Tetragonal PbZnZr2O6 from first principles

PbZnZr2O6 was modelled from SrCaTi2O6 (P4/mmm; itself made from SrTiO3 by substitution) by replacing Ti by Hf, then replacing Sr by Pb, then replacing Hf by Zr, then replacing Ca by Zn.

Structure relaxed by PBEsol in the program VASP. Also run on that structure: the hybrid HSE06@PBE (GPAW) and r2SCAN (VASP). Relaxed separately: the machine-learned potential MACE-MPA-0.

Computing times, on virtual CPUs of a shared server
Method | k-points | One run
PBEsol (VASP) | 4×4×6 | not given
r2SCAN (VASP) | 4×4×6 | not given
HSE06@PBE (GPAW) | 2×2×3 | 2.1 min on 2 CPUs
MACE-MPA-0 | n/a | under 1 s on 1 CPU
One run is the wall time to compute the 10-atom cell from scratch, at fixed geometry with those k-points, plus any analysis of its bands, orbitals and charges, which differs between methods.

A machine-learned potential finds that this structure, once disturbed, distorts and gains at least 280 meV per atom. The HSE06@PBE k-mesh misses a band edge, which was reached by a step of 0.43 eV along the PBEsol bands. Spin-orbit coupling is left out of the properties listed below, though the crystal holds Pb.

The crystal is tetragonal (P4/mmm). Its primitive cell in POSCAR format:
PbZnZr2O6
1.0
5.8107 0 0
0 5.8107 0
0 0 4.1051
O Zn Zr Pb
6 1 2 1
Direct
0.7519 0.2481 0.5
0.7519 0.7519 0.5
0.5 0 0
0.2481 0.7519 0.5
0.2481 0.2481 0.5
0 0.5 0
0 0 0
0.5 0 0.5
0 0.5 0.5
0.5 0.5 0

Zr has 6 O at 2.05 Å.

Band gap (eV): PBEsol gives 0.20, HSE06@PBE gives 1.14, r2SCAN gives 0.58
Formation energy (eV/atom): PBEsol gives −2.231, MACE-MPA-0 gives −2.252
Volume per atom (Å³): PBEsol gives 13.86, MACE-MPA-0 gives 14.50
Highest TO phonon at Γ (cm⁻¹): PBEsol gives 841, MACE-MPA-0 gives 786

The PBEsol gap is so narrow that the bands may be crossed or inverted.

At 0 K, PBEsol finds it unstable, with imaginary vibration at the zone centre (down to 268i cm⁻¹).